Computed properties of PbAs2Se2Te2 (R-3m)

This crystal was built from PbBi2S2Te2 (R-3m) by replacing Bi by As, then replacing S by Se.

Method
Our DFT code relaxed the cell in rVV10, with our DFT code's soft PAW datasets, plane waves to 420 eV, Gaussian smearing of 0.02 eV. That geometry also served for G0W0@PBE (VASP). A copy was also relaxed with r2SCAN+rVV10 (our DFT code).

Computing times, on virtual CPUs of a shared Intel Xeon (Granite Rapids) server
Method | k-points | One run
rVV10 (our DFT code) | 7×7×7 | 2 min on 1 CPU
r2SCAN+rVV10 (our DFT code) | 7×7×7 | 1.7 min on 1 CPU
HSE06 (our DFT code) | 4×4×4 | 3.3 min on 2 CPUs
G0W0@PBE (VASP) | 3×3×3 | not given
One run is the wall time to compute the 7-atom cell from scratch, at fixed geometry with those k-points, plus any analysis of its bands, orbitals and charges, which differs between methods.

The G0W0@PBE k-mesh misses a band edge, which was reached by a step of 0.33 eV along the rVV10 bands. Spin-orbit coupling is left out of the properties listed below, though the crystal holds Pb and Te. The geometry comes from the rVV10 functional, which tends to make lattice constants too large, by up to about 3%.

Properties
Property | Method and value
Band gap (eV) | rVV10 gives 0.17, G0W0@PBE gives 0.29, r2SCAN+rVV10 gives 0.54
Formation energy (eV/atom) | rVV10 gives −0.186
Volume per atom (Å³) | rVV10 gives 28.54, r2SCAN+rVV10 gives 27.25
Bulk modulus (GPa) | rVV10 gives 40, r2SCAN+rVV10 gives 37
Shear modulus (GPa) | rVV10 gives 24, r2SCAN+rVV10 gives 24
Highest TO phonon at Γ (cm⁻¹) | rVV10 gives 194, r2SCAN+rVV10 gives 214

The rVV10 gap is so narrow that the bands may be crossed or inverted.

Stability
At 0 K, rVV10 finds no imaginary vibration at the zone centre.

Structure
The crystal is trigonal (R-3m). Its primitive cell in POSCAR format:
PbAs2Se2Te2
1.0
2.0754 3.5948 0
-2.0754 3.5948 0
0 -2.3965 13.3877
Se Te Pb As
2 2 1 2
Direct
0.2854 0.2854 0.8562
0.7146 0.7146 0.1438
0.8705 0.8705 0.6116
0.1295 0.1295 0.3884
0 0 0
0.5766 0.5766 0.7297
0.4234 0.4234 0.2703

Te has 3 As at 2.87 Å; Pb has 6 Se at 3.07 Å.